Relaxed structures: ZnO

In ZnO, a fraction x of the O atoms was replaced by Se. Every composition used one cell of 8 atoms with 4 of these sites, and the atoms and the lattice relaxed.

Zn4SeO3 (Amm2), relaxed in PBE (VASP):
{"group": "Amm2", "cell": {"a": 3.487, "b": 7.992, "c": 8.841}, "sites": [["O", "2b", 0.5, 0, 0.1912], ["O", "4d", 0, 0.1819, 0.4907], ["Se", "2b", 0.5, 0, 0.8158], ["Zn", "2a", 0, 0, 0.3151], ["Zn", "2a", 0, 0, 0.6416], ["Zn", "4e", 0.5, 0.1955, 0.0274]]}

Zn4Se3O (Amm2), relaxed in PBE (VASP):
{"group": "Amm2", "cell": {"a": 3.872, "b": 9.719, "c": 9.08}, "sites": [["O", "2a", 0, 0, 0.3164], ["Se", "2a", 0, 0, 0.6796], ["Se", "4e", 0.5, 0.1905, 0.0095], ["Zn", "2b", 0.5, 0, 0.2111], ["Zn", "2b", 0.5, 0, 0.8329], ["Zn", "4d", 0, 0.1594, 0.4705]]}

ZnSe (P42/mnm), relaxed in PBE (VASP):
{"group": "P4_2/mnm", "cell": {"a": 6.996, "c": 4.069}, "sites": [["Se", "4f", 0.1854, 0.8146, 0.5], ["Zn", "4g", 0.1745, 0.1745, 0.5]]}
